Relaxed structures: MgZr2Pt

Films of MgZr2Pt with (110) faces were cut to different thicknesses. Each has the bulk's composition, and bare surfaces. The in-plane lattice was held at the bulk's, and all atoms relaxed.

The (110) surface of MgZr2Pt (P4mm), 4.7 Å film, relaxed in r2SCAN:
8
Lattice="7.2383 0 0 0 4.7188 0 0 0 15.3424" pbc="T T F"
Zr 3.022 2.359 6.528
Mg 7.203 2.359 6.468
Pt 1.588 0 6.627
Zr 5.146 0 6.689
Pt 1.588 2.359 8.716
Zr 5.146 2.359 8.653
Zr 3.022 0 8.814
Mg 7.203 0 8.874

The (110) surface of MgZr2Pt (P4mm), 4.7 Å film, relaxed in PBEsol:
8
Lattice="7.1606 0 0 0 4.6848 0 0 0 15.3424" pbc="T T F"
Mg 7.12 2.342 6.407
Zr 3.005 2.342 6.515
Pt 1.564 0 6.656
Zr 5.089 0 6.717
Zr 5.089 2.342 8.626
Pt 1.564 2.342 8.687
Zr 3.005 0 8.827
Mg 7.12 0 8.935

The (110) surface of MgZr2Pt (P4mm), 7.0 Å film, relaxed in r2SCAN:
12
Lattice="7.2383 0 0 0 4.7188 0 0 0 17.6847" pbc="T T F"
Mg 7.203 2.359 6.369
Pt 1.494 0 6.597
Zr 2.998 2.359 6.551
Zr 5.194 0 6.734
Mg 0.06 0 8.842
Zr 3.06 0 8.842
Pt 1.562 2.359 8.842
Zr 5.182 2.359 8.842
Zr 5.194 0 10.951
Pt 1.494 0 11.088
Zr 2.998 2.359 11.133
Mg 7.203 2.359 11.316

The (110) surface of MgZr2Pt (P4mm), 7.0 Å film, relaxed in PBEsol:
12
Lattice="7.1606 0 0 0 4.6848 0 0 0 17.6847" pbc="T T F"
Mg 7.113 2.342 6.346
Pt 1.496 0 6.604
Zr 2.973 2.342 6.569
Zr 5.123 0 6.769
Mg 0.054 0 8.842
Zr 3.029 0 8.842
Pt 1.539 2.342 8.842
Zr 5.141 2.342 8.842
Zr 5.123 0 10.916
Pt 1.496 0 11.081
Zr 2.973 2.342 11.116
Mg 7.113 2.342 11.339

The (110) surface of MgZr2Pt (P4mm), 9.4 Å film, relaxed in r2SCAN:
16
Lattice="7.2383 0 0 0 4.7188 0 0 0 20.0271" pbc="T T F"
Mg 7.21 2.359 6.397
Zr 2.985 2.359 6.518
Pt 1.518 0 6.626
Zr 5.196 0 6.654
Zr 5.122 2.359 8.731
Zr 3.091 0 8.84
Pt 1.552 2.359 8.79
Mg 0.006 0 8.875
Pt 1.552 0 11.237
Mg 0.006 2.359 11.152
Zr 3.091 2.359 11.187
Zr 5.122 0 11.296
Pt 1.518 2.359 13.402
Zr 5.196 2.359 13.373
Zr 2.985 0 13.509
Mg 7.21 0 13.63

The (110) surface of MgZr2Pt (P4mm), 9.4 Å film, relaxed in PBEsol:
16
Lattice="7.1606 0 0 0 4.6848 0 0 0 20.0271" pbc="T T F"
Mg 7.123 2.342 6.374
Zr 2.965 2.342 6.529
Pt 1.52 0 6.652
Zr 5.12 0 6.684
Zr 5.067 2.342 8.721
Pt 1.54 2.342 8.785
Zr 3.069 0 8.859
Mg 7.152 0 8.892
Mg 7.152 2.342 11.135
Pt 1.54 0 11.242
Zr 3.069 2.342 11.168
Zr 5.067 0 11.306
Zr 5.12 2.342 13.344
Pt 1.52 2.342 13.375
Zr 2.965 0 13.498
Mg 7.123 0 13.653

The (110) surface of MgZr2Pt (P4mm), 11.7 Å film, relaxed in r2SCAN:
20
Lattice="7.2383 0 0 0 4.7188 0 0 0 22.3694" pbc="T T F"
Mg 7.205 2.359 6.393
Zr 2.993 2.359 6.524
Pt 1.539 0 6.6
Zr 5.169 0 6.664
Zr 3.07 0 8.84
Pt 1.551 2.359 8.801
Zr 5.135 2.359 8.766
Mg 0.017 0 8.852
Pt 1.521 0 11.185
Zr 5.118 0 11.185
Mg 0.002 2.359 11.185
Zr 3.088 2.359 11.185
Mg 0.017 0 13.518
Zr 3.07 0 13.53
Pt 1.551 2.359 13.569
Zr 5.135 2.359 13.604
Zr 5.169 0 15.705
Pt 1.539 0 15.77
Zr 2.993 2.359 15.845
Mg 7.205 2.359 15.976

The (110) surface of MgZr2Pt (P4mm), 11.7 Å film, relaxed in PBEsol:
20
Lattice="7.1606 0 0 0 4.6848 0 0 0 22.3694" pbc="T T F"
Mg 7.115 2.342 6.388
Pt 1.552 0 6.626
Zr 2.974 2.342 6.554
Zr 5.081 0 6.702
Pt 1.538 2.342 8.817
Zr 5.084 2.342 8.779
Mg 0.004 0 8.861
Zr 3.042 0 8.866
Pt 1.511 0 11.185
Zr 5.063 0 11.185
Zr 3.065 2.342 11.185
Mg 7.149 2.342 11.185
Mg 0.004 0 13.509
Zr 3.042 0 13.504
Pt 1.538 2.342 13.552
Zr 5.084 2.342 13.59
Pt 1.552 0 15.743
Zr 5.081 0 15.668
Zr 2.974 2.342 15.816
Mg 7.115 2.342 15.981
